Relaxed structures: Pt2GeBi

Films of Pt2GeBi were cut with (010) or (100) faces. Each has the bulk's composition, and bare surfaces. Indices refer to the conventional cell of the ordered crystal (Pbcm). The in-plane lattice was held at the bulk's, and all atoms relaxed.

Pt2GeBi (Pbcm), relaxed in r2SCAN+SOC:
{"group": "Pbcm", "cell": {"a": 8.335, "b": 7.006, "c": 5.495}, "sites": [["Bi", "4d", 0.3747, 0.5937, 0.25], ["Ge", "4d", 0.1189, 0.0697, 0.25], ["Pt", "4c", 0.0891, 0.75, 0], ["Pt", "4c", 0.3245, 0.25, 0]]}

The (010) surface of Pt2GeBi (Pbcm), 10.9 Å film, relaxed in r2SCAN:
24
Lattice="5.5263 0 0 0 8.0819 0 0 0 23.2012" pbc="T T F"
Bi 1.382 3.089 6.898
Ge 1.382 7.144 7.022
Pt 2.785 5.346 8.014
Pt 5.505 5.346 8.014
Pt 0.028 0.786 8.301
Pt 2.735 0.786 8.301
Bi 4.145 3.053 9.069
Ge 4.145 7.079 9.323
Ge 1.382 0.969 10.438
Bi 1.382 5.021 10.448
Pt 0 2.738 11.601
Pt 2.763 2.738 11.601
Pt 0 7.259 11.601
Pt 2.763 7.259 11.601
Ge 4.145 0.969 12.763
Bi 4.145 5.021 12.753
Ge 1.382 7.079 13.878
Bi 1.382 3.053 14.132
Pt 2.791 0.786 14.9
Pt 5.498 0.786 14.9
Pt 0.021 5.346 15.187
Pt 2.742 5.346 15.187
Ge 4.145 7.144 16.179
Bi 4.145 3.089 16.303

The (100) surface of Pt2GeBi (Pbcm), 7.8 Å film, relaxed in r2SCAN:
16
Lattice="7.1532 0 0 0 5.5263 0 0 0 18.8866" pbc="T T F"
Bi 0.487 1.382 6.34
Bi 3.089 4.145 6.34
Pt 5.365 0 7.058
Pt 5.365 2.763 7.058
Pt 1.788 0 8.546
Pt 1.788 2.763 8.546
Ge 4.004 1.382 8.563
Ge 6.725 4.145 8.563
Pt 5.365 0 10.34
Ge 0.428 1.382 10.324
Pt 5.365 2.763 10.34
Ge 3.149 4.145 10.324
Pt 1.788 0 11.828
Pt 1.788 2.763 11.828
Bi 4.064 1.382 12.547
Bi 6.666 4.145 12.547

The (100) surface of Pt2GeBi (Pbcm), 7.8 Å film, relaxed in PBEsol:
16
Lattice="7.2779 0 0 0 5.5103 0 0 0 18.8866" pbc="T T F"
Bi 0.475 1.378 6.461
Bi 3.164 4.133 6.461
Pt 5.458 0 7.129
Pt 5.458 2.755 7.129
Ge 4.009 1.378 8.547
Ge 6.908 4.133 8.547
Pt 1.819 0 8.628
Pt 1.819 2.755 8.628
Pt 5.458 0 10.259
Ge 0.37 1.378 10.34
Pt 5.458 2.755 10.259
Ge 3.269 4.133 10.34
Pt 1.819 0 11.758
Pt 1.819 2.755 11.758
Bi 4.114 1.378 12.426
Bi 6.803 4.133 12.426

The (100) surface of Pt2GeBi (Pbcm), 7.8 Å film, relaxed in r2SCAN+SOC:
16
Lattice="7.0086 0 0 0 5.4946 0 0 0 18.8866" pbc="T T F"
Bi 0.505 1.374 6.253
Bi 3 4.121 6.253
Pt 5.256 0 7.015
Pt 5.256 2.747 7.015
Pt 1.752 0 8.515
Pt 1.752 2.747 8.515
Ge 3.961 1.374 8.586
Ge 6.552 4.121 8.586
Ge 0.456 1.374 10.3
Ge 3.048 4.121 10.3
Pt 5.256 0 10.371
Pt 5.256 2.747 10.371
Pt 1.752 0 11.872
Pt 1.752 2.747 11.872
Bi 4.009 1.374 12.633
Bi 6.504 4.121 12.633
